Cubic Gd6Rh7Ga8Sn8 from first principles

The starting structure is that of Zr6Rh7Ga16 (Fm-3m), with Zr replaced by Gd, and the Ga on one of its sites replaced by Sn.

VASP relaxed the atoms and the lattice in PBE+U, with PBE PAW potentials (Ga_d, Rh_pv, Sn_d, Gd), a 520 eV cutoff, Gaussian smearing of 0.1 eV, U = 6 eV on Gd f and 4×4×4 k-points along the computed cell's own vectors. The spins are collinear and spin–orbit coupling is left out, so no moment has an orbital part. An atom's moment is the part within a sphere round it, so the atoms' moments needn't add up to the cell's. In a test, a search of spin orders like the one below ended with antiparallel spins for three in four known antiferromagnets, and with parallel ones for seven in eight ferromagnets.

Computing times, on virtual CPUs of a shared Intel Xeon server
Method | k-points | Work | Runs | Total CPU time
PBE+U (VASP) | 4×4×4 | 1 cell of 29 atoms, relaxed | 5 | 32 h
A total includes any relaxation, mostly from another method's geometry, and further runs for band edges, spin states, other properties or references, whose cells and meshes can differ.

The PBE+U formation energy is against the pure elements, each relaxed by the same method, and has no fitted corrections. In a test on known compounds, such values lay typically 0.05 eV per atom from measured enthalpies, and over 0.18 in one case of ten. It doesn't show whether the crystal is stable against other compounds.

Net spin moment of the 29-atom cell: PBE+U gives 43.83 μB
Formation energy: PBE+U gives −0.592 eV/atom
Volume: PBE+U gives 20.03 Å³ per atom

In PBE+U the state given has parallel spins, and no gap or one of under 0.1 eV. Its spins started with sizes of 7 μB on Gd. The crystal was first relaxed from a start with parallel spins, and two other patterns of signs were then tried at that geometry. The first state is the one given. The nearest other had antiparallel spins that don't cancel, with a net moment of 29.36 μB for this cell, and lay 1 meV per atom of Gd above it. So small a difference leaves the true order open. The relaxation kept the symmetry of the atoms and their starting spins. Any distortions of under 0.02 Å were then averaged out.

The crystal is cubic, Fm-3m (No. 225), with a = 13.245 Å. These and the sites are of the conventional cell, and the computed one has 29 atoms.

Element | Site | Position | Spin moment in PBE+U (μB)
Ga | 32f | 0.1534, 0.1534, 0.3466 | 0.00
Rh | 4a | 0, 0, 0 | −0.06
Rh | 24d | 0, 1/4, 1/4 | 0.01
Sn | 32f | 0.1273, 0.1273, 0.1273 | −0.01
Gd | 24e | 0, 0, 0.2970 | 6.95